Relaxed structures: Sb

Films of Sb were cut with (11-20) or (10-11) faces. Each has the bulk's composition, and bare surfaces. The in-plane lattice was held at the bulk's, and all atoms relaxed.

The (10-11) surface of Sb (R-3m), 10.8 Å film, relaxed in PBE (Quantum ESPRESSO):
6
Lattice="4.3784 0 0 -2.1892 4.05 0 0 0 21.8812" pbc="T T F"
Sb 2.189 1.262 6.463
Sb 2.189 3.946 7.932
Sb 0 2.477 10.215
Sb 2.189 1.111 11.666
Sb 2.189 3.692 13.95
Sb 0 2.327 15.418
